Relaxed structures: Hf2MoGe2

In Hf2MoGe2, a fraction x of the Hf atoms was replaced by Zr. Every composition used one cell of 10 atoms with 4 of these sites, and the atoms and the lattice relaxed.

Hf2MoGe2 (P4/mbm), relaxed in r2SCAN (VASP):
{"group": "P4/mbm", "cell": {"a": 6.77, "c": 3.774}, "sites": [["Ge", "4h", 0.1315, 0.3685, 0.5], ["Hf", "4g", 0.1731, 0.6731, 0], ["Mo", "2b", 0, 0, 0.5]]}

Hf2MoGe2 (P4/mbm), relaxed in PBEsol (GPAW):
{"group": "P4/mbm", "cell": {"a": 6.737, "c": 3.77}, "sites": [["Ge", "4h", 0.1326, 0.3674, 0.5], ["Hf", "4g", 0.1725, 0.6725, 0], ["Mo", "2b", 0, 0, 0.5]]}

Hf3ZrMo2Ge4 (Amm2), relaxed in PBEsol (GPAW):
{"group": "Amm2", "cell": {"a": 3.775, "b": 9.542, "c": 9.543}, "sites": [["Ge", "2b", 0.5, 0, 0.1324], ["Ge", "2b", 0.5, 0, 0.8678], ["Ge", "4e", 0.5, 0.1328, 0.4999], ["Hf", "2a", 0, 0, 0.3271], ["Hf", "4d", 0, 0.1725, 0.0001], ["Mo", "4e", 0.5, 0.2491, 0.2502], ["Zr", "2a", 0, 0, 0.6724]]}

HfZrMoGe2 (Cmmm), relaxed in PBEsol (GPAW):
{"group": "Cmmm", "cell": {"a": 9.556, "b": 9.556, "c": 3.781}, "sites": [["Ge", "4h", 0.133, 0.5, 0.5], ["Ge", "4j", 0, 0.132, 0.5], ["Hf", "4g", 0.1726, 0, 0], ["Mo", "4f", 0.25, 0.25, 0.5], ["Zr", "4i", 0, 0.3272, 0]]}

HfZr3Mo2Ge4 (Amm2), relaxed in PBEsol (GPAW):
{"group": "Amm2", "cell": {"a": 3.787, "b": 9.571, "c": 9.571}, "sites": [["Ge", "2b", 0.5, 0, 0.3674], ["Ge", "2b", 0.5, 0, 0.6328], ["Ge", "4e", 0.5, 0.1322, 0.9999], ["Hf", "2a", 0, 0, 0.827], ["Mo", "4e", 0.5, 0.2491, 0.7502], ["Zr", "2a", 0, 0, 0.1725], ["Zr", "4d", 0, 0.1728, 0.5001]]}

Zr2MoGe2 (P4/mbm), relaxed in PBEsol (GPAW):
{"group": "P4/mbm", "cell": {"a": 6.778, "c": 3.793}, "sites": [["Ge", "4h", 0.1324, 0.3676, 0.5], ["Mo", "2b", 0, 0, 0.5], ["Zr", "4g", 0.1728, 0.6728, 0]]}
